Computed properties of Hf4AgIn (C2/m)

The starting structure is that of Hf2Cd (I4/mmm), with Cd replaced by equal parts of Ag and In in one ordered arrangement.

The geometry is from PBE (GPAW, 550 eV cutoff) under symmetry constraints. Single-point runs followed with rSCAN (GPAW). Values from the machine-learned potential PET-OMAD-S follow a separate relaxation.

Computing times, on virtual CPUs of a shared server
Method | k-points | One run
PBE (GPAW) | 12×6×12 | 5.6 min on 8 CPUs
rSCAN (GPAW) | 12×6×12 | 17 min on 8 CPUs
PET-OMAD-S | n/a | under 1 s on 1 CPU
One run is the wall time to compute the 6-atom cell from scratch, at fixed geometry with those k-points, plus any analysis of its bands, orbitals and charges, which differs between methods.

The density of states is a broadened average over interpolated bands, and can be 20% or more from the value at the Fermi level itself.

Formation energy (eV/atom): PBE gives −0.143, PET-OMAD-S gives −0.152
Volume per atom (Å³): PBE gives 21.65, PET-OMAD-S gives 20.80
Bulk modulus (GPa): PET-OMAD-S gives 105
Density of states at E_F (states/eV per atom): PBE gives 0.53, rSCAN gives 0.46

It has no band gap in PBE, and the states at the Fermi level are mainly Hf d.

At 0 K, PET-OMAD-S finds no imaginary vibration in a supercell of 12 atoms.

The crystal is monoclinic (C2/m). Its primitive cell in POSCAR format:
Hf4AgIn
1.0
0 3.3126 0
-1.4603 0 6.5853
6.0393 -1.6563 -0.378
Ag In Hf
1 1 4
Direct
0 0.5 0
0 0 0
0.3376 0.6574 0.6751
0.6691 0.8242 0.3382
0.3309 0.1758 0.6618
0.6624 0.3426 0.3249